Crystal record: La2Ni5Ga5 (Amm2)

The starting structure is Materials Project mp-1223634.

Method
VASP relaxed the atoms and the lattice in PBE, with PBE PAW potentials (Ni_pv, Ga_d, La), a 520 eV cutoff, Gaussian smearing of 0.1 eV and 5×4×4 k-points along the computed cell's own vectors. The spins are collinear and spin–orbit coupling is left out, so no moment has an orbital part. An atom's moment is the part within a sphere round it, so the atoms' moments needn't add up to the cell's.

Computing times, on virtual CPUs of a shared server
Method | k-points | Work | Runs | Total CPU time
PBE (VASP) | 5×4×4 | 1 cell of 12 atoms, relaxed | 6 | 9 h
A total includes any relaxation, mostly from another method's geometry, and further runs for band edges, spin states, other properties or references, whose cells and meshes can differ.

The PBE formation energy is against the pure elements, each relaxed by the same method, and has no fitted corrections. In a test on known compounds, such values lay typically 0.05 eV per atom from measured enthalpies, and over 0.18 in one case of ten. It doesn't show whether the crystal is stable against other compounds.

Results
Property | Method and value
Net spin moment of the 12-atom cell | PBE gives 0.00 μB
Formation energy | PBE gives −0.472 eV/atom
Volume | PBE gives 16.95 Å³ per atom

In PBE the state given has no atom with a moment of 0.1 μB or more, and no gap or one of under 0.1 eV. Its spins started with sizes of 1.5 μB on Ni. The crystal was first relaxed from a start with parallel spins, and two other patterns of signs were then tried at that geometry. Both ended with much the same moments as the first. An order that wasn't tried may lie lower. The relaxation kept the symmetry of the atoms and their starting spins. Any distortions of under 0.02 Å were then averaged out.

Structure
The crystal is orthorhombic, Amm2 (No. 38), with a = 5.209 Å, b = 9.702 Å, c = 8.050 Å. These and the sites are of the conventional cell, and the computed one has 12 atoms.

Element | Site | Position | Spin moment in PBE (μB)
Ni | 2b | 1/2, 0, 0.9457 | 0.00
Ni | 4d | 0, 0.1981, 0.2642 | 0.00
Ni | 4e | 1/2, 0.3189, 0.2278 | 0.00
Ga | 8f | 0.2560, 0.2744, 0.4964 | 0.00
Ga | 2a | 0, 0, 0.0885 | 0.00
La | 2a | 0, 0, 0.6924 | 0.00
La | 2b | 1/2, 0, 0.3038 | 0.00